Relaxed structures: PtTe

In PtTe, every Pt atom was replaced by Ni, Pd or Sn. Each began in the structure of PtTe, and the atoms and the lattice relaxed within its symmetry.

PtTe (R-3m), relaxed in LDA (VASP):
{"group": "R-3m", "cell": {"a": 3.938, "c": 19.757}, "sites": [["Pt", "6c", 0, 0, 0.13], ["Te", "6c", 0, 0, 0.4008]]}

PtTe (R-3m), relaxed in SCAN+rVV10 (VASP):
{"group": "R-3m", "cell": {"a": 3.923, "c": 20.148}, "sites": [["Pt", "6c", 0, 0, 0.1301], ["Te", "6c", 0, 0, 0.4028]]}

NiTe (R-3m), unstable to distortion according to a learned potential, relaxed in r2SCAN+rVV10 (our DFT code):
{"group": "R-3m", "cell": {"a": 3.795, "c": 19.013}, "sites": [["Ni", "6c", 0, 0, 0.1382], ["Te", "6c", 0, 0, 0.4104]]}

NiTe (R-3m), unstable to distortion according to a learned potential, relaxed in rVV10 (our DFT code):
{"group": "R-3m", "cell": {"a": 3.865, "c": 19.427}, "sites": [["Ni", "6c", 0, 0, 0.1375], ["Te", "6c", 0, 0, 0.4095]]}

SnTe (R-3m), relaxed in r2SCAN+rVV10 (our DFT code):
{"group": "R-3m", "cell": {"a": 4.298, "c": 25.219}, "sites": [["Sn", "6c", 0, 0, 0.1244], ["Te", "6c", 0, 0, 0.3956]]}

SnTe (R-3m), relaxed in rVV10 (our DFT code):
{"group": "R-3m", "cell": {"a": 4.408, "c": 25.019}, "sites": [["Sn", "6c", 0, 0, 0.1212], ["Te", "6c", 0, 0, 0.3911]]}

SnTe (R-3m), relaxed in LDA (VASP):
{"group": "R-3m", "cell": {"a": 4.287, "c": 23.32}, "sites": [["Sn", "6c", 0, 0, 0.1231], ["Te", "6c", 0, 0, 0.3895]]}

SnTe (R-3m), relaxed in SCAN+rVV10 (VASP):
{"group": "R-3m", "cell": {"a": 4.305, "c": 24.931}, "sites": [["Sn", "6c", 0, 0, 0.1242], ["Te", "6c", 0, 0, 0.3945]]}

SnTe (R-3m), relaxed in optB88-vdW (CP2K):
{"group": "R-3m", "cell": {"a": 4.405, "c": 26.087}, "sites": [["Sn", "6c", 0, 0, 0.1205], ["Te", "6c", 0, 0, 0.3927]]}

SnTe (R-3m), held on the lattice of PtTe, relaxed in r2SCAN+rVV10 (our DFT code):
{"group": "R-3m", "cell": {"a": 3.961, "c": 20.269}, "sites": [["Sn", "6c", 0, 0, 0.1258], ["Te", "6c", 0, 0, 0.3824]]}

SnTe (R-3m), held on the lattice of PtTe, relaxed in rVV10 (our DFT code):
{"group": "R-3m", "cell": {"a": 4.042, "c": 20.699}, "sites": [["Sn", "6c", 0, 0, 0.1254], ["Te", "6c", 0, 0, 0.3825]]}
